Relaxed structures: ZrCuSi2

Biaxial strain was applied to ZrCuSi2 in the (001) plane. Positive strain is tensile. Indices refer to the conventional cell of the ordered crystal (P4/nmm). The atoms and the rest of the lattice relaxed, so that the only stress is the imposed one.

ZrCuSi2 (P4/nmm), relaxed in PBE (our DFT code):
{"group": "P4/nmm", "origin": 2, "cell": {"a": 3.71, "c": 9.078}, "sites": [["Cu", "2a", 0.25, 0.75, 0], ["Si", "2b", 0.25, 0.75, 0.5], ["Si", "2c", 0.25, 0.25, 0.1705], ["Zr", "2c", 0.25, 0.25, 0.7347]]}

ZrCuSi2 (P4/nmm), relaxed in AM05 (SIESTA):
{"group": "P4/nmm", "origin": 2, "cell": {"a": 3.679, "c": 8.912}, "sites": [["Cu", "2a", 0.25, 0.75, 0], ["Si", "2b", 0.25, 0.75, 0.5], ["Si", "2c", 0.25, 0.25, 0.172], ["Zr", "2c", 0.25, 0.25, 0.7367]]}

ZrCuSi2 (P4/nmm), -1% biaxial strain in the (001) plane, relaxed in PBE (our DFT code):
{"group": "P4/nmm", "origin": 2, "cell": {"a": 3.673, "c": 9.17}, "sites": [["Cu", "2a", 0.25, 0.75, 0], ["Si", "2b", 0.25, 0.75, 0.5], ["Si", "2c", 0.25, 0.25, 0.1704], ["Zr", "2c", 0.25, 0.25, 0.7336]]}

ZrCuSi2 (P4/nmm), -1% biaxial strain in the (001) plane, relaxed in AM05 (SIESTA):
{"group": "P4/nmm", "origin": 2, "cell": {"a": 3.643, "c": 8.998}, "sites": [["Cu", "2a", 0.25, 0.75, 0], ["Si", "2b", 0.25, 0.75, 0.5], ["Si", "2c", 0.25, 0.25, 0.1719], ["Zr", "2c", 0.25, 0.25, 0.7357]]}

ZrCuSi2 (P4/nmm), -2% biaxial strain in the (001) plane, relaxed in PBE (our DFT code):
{"group": "P4/nmm", "origin": 2, "cell": {"a": 3.636, "c": 9.271}, "sites": [["Cu", "2a", 0.25, 0.75, 0], ["Si", "2b", 0.25, 0.75, 0.5], ["Si", "2c", 0.25, 0.25, 0.17], ["Zr", "2c", 0.25, 0.25, 0.7325]]}

ZrCuSi2 (P4/nmm), -2% biaxial strain in the (001) plane, relaxed in AM05 (SIESTA):
{"group": "P4/nmm", "origin": 2, "cell": {"a": 3.606, "c": 9.09}, "sites": [["Cu", "2a", 0.25, 0.75, 0], ["Si", "2b", 0.25, 0.75, 0.5], ["Si", "2c", 0.25, 0.25, 0.1714], ["Zr", "2c", 0.25, 0.25, 0.7346]]}

ZrCuSi2 (P4/nmm), -3% biaxial strain in the (001) plane, relaxed in PBE (our DFT code):
{"group": "P4/nmm", "origin": 2, "cell": {"a": 3.598, "c": 9.378}, "sites": [["Cu", "2a", 0.25, 0.75, 0], ["Si", "2b", 0.25, 0.75, 0.5], ["Si", "2c", 0.25, 0.25, 0.1693], ["Zr", "2c", 0.25, 0.25, 0.7312]]}

ZrCuSi2 (P4/nmm), -3% biaxial strain in the (001) plane, relaxed in AM05 (SIESTA):
{"group": "P4/nmm", "origin": 2, "cell": {"a": 3.569, "c": 9.189}, "sites": [["Cu", "2a", 0.25, 0.75, 0], ["Si", "2b", 0.25, 0.75, 0.5], ["Si", "2c", 0.25, 0.25, 0.171], ["Zr", "2c", 0.25, 0.25, 0.7334]]}

ZrCuSi2 (P4/nmm), -3% biaxial strain in the (001) plane, other dimensions held, relaxed in PBE (our DFT code):
{"group": "P4/nmm", "origin": 2, "cell": {"a": 3.598, "c": 9.078}, "sites": [["Cu", "2a", 0.25, 0.75, 0], ["Si", "2b", 0.25, 0.75, 0.5], ["Si", "2c", 0.25, 0.25, 0.1726], ["Zr", "2c", 0.25, 0.25, 0.7332]]}

ZrCuSi2 (P4/nmm), -3% biaxial strain in the (001) plane, other dimensions held, relaxed in AM05 (SIESTA):
{"group": "P4/nmm", "origin": 2, "cell": {"a": 3.569, "c": 8.911}, "sites": [["Cu", "2a", 0.25, 0.75, 0], ["Si", "2b", 0.25, 0.75, 0.5], ["Si", "2c", 0.25, 0.25, 0.1745], ["Zr", "2c", 0.25, 0.25, 0.735]]}
